Relaxed structures: Au6InSn3

One point defect at a time was put into Au6InSn3: Sn vacancy (5-fold site); C interstitial. The perfect cell has 40 atoms. Its lattice was held, and the atoms relaxed.

Au6InSn3 (Cmc21), relaxed in r2SCAN:
{"group": "Cmc2_1", "cell": {"a": 9.748, "b": 10.276, "c": 8.538}, "sites": [["Au", "4a", 0, 0.0176, 0.9772], ["Au", "4a", 0, 0.2868, 0.0081], ["Au", "8b", 0.2095, 0.4131, 0.8341], ["Au", "8b", 0.2245, 0.3261, 0.5011], ["In", "4a", 0, 0.2205, 0.3179], ["Sn", "4a", 0, 0.4662, 0.6142], ["Sn", "8b", 0.1608, 0.1221, 0.7014]]}

A neutral Sn vacancy (5-fold site) in Au6InSn3 (Cmc21), 40-atom cell, relaxed in PBEsol:
39
Lattice="9.5836 0 0 0 -10.1322 0 -4.7918 5.0661 -8.4859" pbc="T T T"
Au 0 0.145 -8.204
Au 4.792 -4.749 -7.443
Au -2.022 3.988 -7.164
Au 2.022 3.988 -7.164
In 0 -2.418 -7.122
Au -2.631 -0.965 -7.128
Au 2.631 -0.965 -7.128
In 4.792 2.623 -6.876
Sn -1.538 1.302 -5.868
Sn 1.538 1.302 -5.868
Sn -2.531 -3.917 -5.658
Sn 2.531 -3.917 -5.658
Sn 4.792 -0.399 -5.386
Au 4.792 -5.193 -4.508
Au -2.225 -6.577 -4.376
Au 2.225 -6.577 -4.376
Au 0 -3.045 -4.446
Au 2.525 -1.534 -4.15
Au 7.059 -1.534 -4.15
Au 4.792 2.068 -4.159
Au 0 -0.161 -3.863
In 4.792 -2.839 -2.93
Au 2.484 1.038 -2.923
Au 7.1 1.038 -2.923
In 0 -7.494 -2.843
Au 2.073 -4.092 -2.826
Au 7.51 -4.092 -2.826
Sn 3.241 -6.398 -1.721
Sn 6.342 -6.398 -1.721
Sn 1.519 -1.067 -1.34
Sn 8.065 -1.067 -1.34
Sn 4.792 0.366 -1.264
Sn 0 -4.763 -1.079
Au 4.792 -2.181 -0.285
Au 2.225 -3.492 -0.074
Au 7.359 -3.492 -0.074
Au 2.505 -8.579 -0.033
Au 7.078 -8.579 -0.033
Au 0 -7.254 -0.038

A neutral Sn vacancy (5-fold site) in Au6InSn3 (Cmc21), 40-atom cell, relaxed in r2SCAN:
39
Lattice="9.7479 0 0 0 -10.2765 0 -4.8739 5.1382 -8.5375" pbc="T T T"
Au -2.227 -3.342 -8.468
Au 2.227 -3.342 -8.468
Au 4.874 -4.892 -7.697
Au -1.918 4.079 -7.251
Au 1.918 4.079 -7.251
In 0 -2.075 -7.097
Au -2.869 -0.925 -6.971
Au 2.869 -0.925 -6.971
In 4.874 2.665 -6.825
Sn -1.505 1.298 -6.059
Sn 1.505 1.298 -6.059
Sn -2.492 -4.03 -5.681
Sn 2.492 -4.03 -5.681
Sn 4.874 -0.361 -5.079
Au 4.874 -5.258 -4.804
Au -2.165 -6.788 -4.485
Au 2.165 -6.788 -4.485
Au 0 -3.058 -4.525
Au 2.589 -1.654 -4.023
Au 7.159 -1.654 -4.023
Au 0 -0.173 -4.004
Au 4.874 2.175 -4.04
In 4.874 -3.086 -3.01
Au 1.982 -4.284 -2.859
Au 7.766 -4.284 -2.859
Au 2.502 1.014 -2.876
Au 7.246 1.014 -2.876
In 0 -7.725 -2.829
Sn 3.319 -6.544 -1.893
Sn 6.429 -6.544 -1.893
Sn 1.536 -1.03 -1.3
Sn 8.212 -1.03 -1.3
Sn 4.874 0.446 -1.057
Sn 0 -4.892 -0.994
Au 4.874 -2.195 -0.446
Au 4.874 -4.91 -0.085
Au 2.161 -3.482 -0.083
Au 7.587 -3.482 -0.083
Au 0 -7.394 -0.014

A neutral C interstitial in Au6InSn3 (Cmc21), 40-atom cell, relaxed in PBEsol:
41
Lattice="9.5836 0 0 0 -10.1322 0 -4.7918 5.0661 -8.4859" pbc="T T T"
Au -2.219 -3.458 -8.472
Au 2.192 -3.456 -8.47
Au 4.778 -4.828 -8.274
Au 4.779 -1.991 -8.31
Au -0.013 0.332 -7.911
Au -2.532 -0.893 -7.181
Au 2.507 -0.89 -7.183
In 4.779 2.707 -7.133
Au -2.146 4.075 -7.111
Au 2.121 4.076 -7.112
In -0.012 -2.34 -6.75
Sn -3.27 -3.902 -5.82
Sn 3.247 -3.903 -5.82
Sn -1.766 1.452 -5.827
Sn 1.74 1.455 -5.829
Sn 4.779 -0.38 -5.586
Sn -0.012 -5.28 -5.412
Au 2.545 -1.58 -4.417
Au 7.013 -1.578 -4.415
Au 4.78 2.082 -4.449
Au -0.011 -0.116 -4.339
Au -2.208 -6.629 -4.013
Au 2.184 -6.629 -4.012
Au -0.013 -2.893 -3.98
Au 4.779 -5.342 -3.863
C -0.012 -6.32 -3.344
Au 2.394 -4.007 -2.913
Au 7.164 -4.008 -2.914
Au 2.684 0.916 -2.939
Au 6.874 0.917 -2.936
In 4.779 -2.474 -2.807
In -0.012 -8.309 -2.306
Sn 1.555 -1.296 -1.698
Sn 8.007 -1.295 -1.701
Sn -0.013 -4.862 -1.589
Sn 3.265 -6.229 -1.405
Sn 6.293 -6.23 -1.406
Sn 4.779 0.437 -1.146
Au 2.177 -3.48 -0.121
Au 7.38 -3.478 -0.124
Au 4.778 -2.057 -0.113
